Relaxed structures: LaCoGe

One point defect at a time was put into LaCoGe: Ge vacancy; Ge interstitial. The perfect cell has 24 atoms. Its lattice was held, and the atoms relaxed.

A neutral Ge vacancy in LaCoGe (P4/nmm), 24-atom cell, spin-polarized, relaxed in PBEsol (Quantum ESPRESSO):
{"group": "I4mm", "cell": {"a": 8.249, "c": 14.0}, "sites": [["Co", "8d", 0, 0.247, 0.9994], ["Co", "8d", 0, 0.2584, 0.4999], ["Ge", "2a", 0, 0, 0.9051], ["Ge", "4b", 0, 0.5, 0.4102], ["Ge", "8c", 0.2481, 0.2481, 0.5872], ["La", "2a", 0, 0, 0.1487], ["La", "2a", 0, 0, 0.6553], ["La", "4b", 0, 0.5, 0.1564], ["La", "8c", 0.243, 0.243, 0.3499]]}

A neutral Ge interstitial in LaCoGe (P4/nmm), 24-atom cell, spin-polarized, relaxed in PBEsol (Quantum ESPRESSO):
25
Lattice="0 8.2487 0 -8.2487 0 0 4.1243 4.1243 7.0002" pbc="T T T"
Co -2.164 1.596 0.208
Co -7.783 4.226 0.208
Ge -0.035 2.098 1.2
Ge -4.097 6.159 1.19
Ge -4.126 2.091 1.263
Ge -0.029 6.189 1.263
La -6.197 8.26 1.983
La -6.094 4.122 2.234
La -2.06 8.156 2.234
La -2.121 4.183 2.465
La -0.334 10.645 4.565
La -4.175 6.237 4.811
Ge 1.566 8.745 4.753
La 0.065 6.162 4.88
La -4.1 10.245 4.88
Ge 2.009 3.992 5.697
Ge -1.93 8.301 5.697
Ge -2.183 4.246 5.83
Ge 2.496 7.815 6.669
Co 0.162 8.271 6.896
Co 2.04 10.149 6.896
Co -2.016 6.297 6.999
Co -2.023 10.374 6.979
Co -0.063 12.334 6.979
Co 4.014 12.327 6.999
